Relaxed structures: Pd5Sn

Superlattices of Pd5Sn and Ag5Sn were built with (100) interfaces. Each has n planes of Pd and then n of Ag, and n was varied. Each stands free: its atoms and lattice relaxed, so the two kinds of layer share one in-plane lattice. The two pure crystals are given unstrained, in the same structure.

Pd5Sn (Cmmm), relaxed in PBEsol (VASP):
{"group": "Cmmm", "cell": {"a": 4.015, "b": 11.407, "c": 4.003}, "sites": [["Pd", "2a", 0, 0, 0], ["Pd", "4i", 0, 0.3328, 0], ["Pd", "4j", 0, 0.1669, 0.5], ["Sn", "2c", 0, 0.5, 0.5]]}

Pd5Sn (Cmmm), relaxed in LDA (GPAW):
{"group": "Cmmm", "cell": {"a": 3.975, "b": 11.334, "c": 3.961}, "sites": [["Pd", "2a", 0, 0, 0], ["Pd", "4i", 0, 0.3327, 0], ["Pd", "4j", 0, 0.167, 0.5], ["Sn", "2c", 0, 0.5, 0.5]]}

Pd5Sn (Cmmm), relaxed in LAK (VASP):
{"group": "Cmmm", "cell": {"a": 4.197, "b": 11.558, "c": 4.192}, "sites": [["Pd", "2a", 0, 0, 0], ["Pd", "4i", 0, 0.3354, 0], ["Pd", "4j", 0, 0.1647, 0.5], ["Sn", "2c", 0, 0.5, 0.5]]}

Ag5Pd5Sn2 (Pmmm), 1 + 1 superlattice, relaxed in PBEsol (VASP):
{"group": "Pmmm", "cell": {"a": 4.032, "b": 4.097, "c": 11.822}, "sites": [["Ag", "1a", 0, 0, 0], ["Ag", "2q", 0, 0, 0.3294], ["Ag", "2r", 0, 0.5, 0.1725], ["Pd", "1d", 0.5, 0, 0.5], ["Pd", "2s", 0.5, 0, 0.163], ["Pd", "2t", 0.5, 0.5, 0.3367], ["Sn", "1f", 0.5, 0.5, 0], ["Sn", "1g", 0, 0.5, 0.5]]}

Ag5Pd5Sn2 (Pmmm), 1 + 1 superlattice, relaxed in LDA (GPAW):
{"group": "Pmmm", "cell": {"a": 3.991, "b": 4.056, "c": 11.699}, "sites": [["Ag", "1a", 0, 0, 0], ["Ag", "2q", 0, 0, 0.3293], ["Ag", "2r", 0, 0.5, 0.1724], ["Pd", "1d", 0.5, 0, 0.5], ["Pd", "2s", 0.5, 0, 0.163], ["Pd", "2t", 0.5, 0.5, 0.3366], ["Sn", "1f", 0.5, 0.5, 0], ["Sn", "1g", 0, 0.5, 0.5]]}

Ag5Pd5Sn2 (Pmmm), 1 + 1 superlattice, relaxed in LAK (VASP):
{"group": "Pmmm", "cell": {"a": 4.192, "b": 4.3, "c": 12.248}, "sites": [["Ag", "1a", 0, 0, 0], ["Ag", "2q", 0, 0, 0.3298], ["Ag", "2r", 0, 0.5, 0.1745], ["Pd", "1d", 0.5, 0, 0.5], ["Pd", "2s", 0.5, 0, 0.1603], ["Pd", "2t", 0.5, 0.5, 0.3407], ["Sn", "1f", 0.5, 0.5, 0], ["Sn", "1g", 0, 0.5, 0.5]]}

Ag5Pd5Sn2 (Pmma), 2 + 2 superlattice, relaxed in PBEsol (VASP):
{"group": "Pmma", "cell": {"a": 11.735, "b": 4.094, "c": 8.175}, "sites": [["Ag", "2e", 0.25, 0, 0.3804], ["Ag", "4i", 0.0753, 0, 0.6316], ["Ag", "4j", 0.087, 0.5, 0.3732], ["Pd", "2e", 0.25, 0, 0.8673], ["Pd", "4i", 0.0894, 0, 0.1197], ["Pd", "4j", 0.0772, 0.5, 0.8752], ["Sn", "2f", 0.25, 0.5, 0.0992], ["Sn", "2f", 0.25, 0.5, 0.6495]]}

Ag5Sn (Cmmm), relaxed in PBEsol (VASP):
{"group": "Cmmm", "cell": {"a": 4.191, "b": 12.107, "c": 4.166}, "sites": [["Ag", "2a", 0, 0, 0], ["Ag", "4i", 0, 0.3296, 0], ["Ag", "4j", 0, 0.168, 0.5], ["Sn", "2c", 0, 0.5, 0.5]]}

Ag5Sn (Cmmm), relaxed in LDA (GPAW):
{"group": "Cmmm", "cell": {"a": 4.125, "b": 12.051, "c": 4.095}, "sites": [["Ag", "2a", 0, 0, 0], ["Ag", "4i", 0, 0.3295, 0], ["Ag", "4j", 0, 0.1679, 0.5], ["Sn", "2c", 0, 0.5, 0.5]]}

Ag5Sn (Cmmm), relaxed in LAK (VASP):
{"group": "Cmmm", "cell": {"a": 4.414, "b": 12.623, "c": 4.382}, "sites": [["Ag", "2a", 0, 0, 0], ["Ag", "4i", 0, 0.33, 0], ["Ag", "4j", 0, 0.1692, 0.5], ["Sn", "2c", 0, 0.5, 0.5]]}
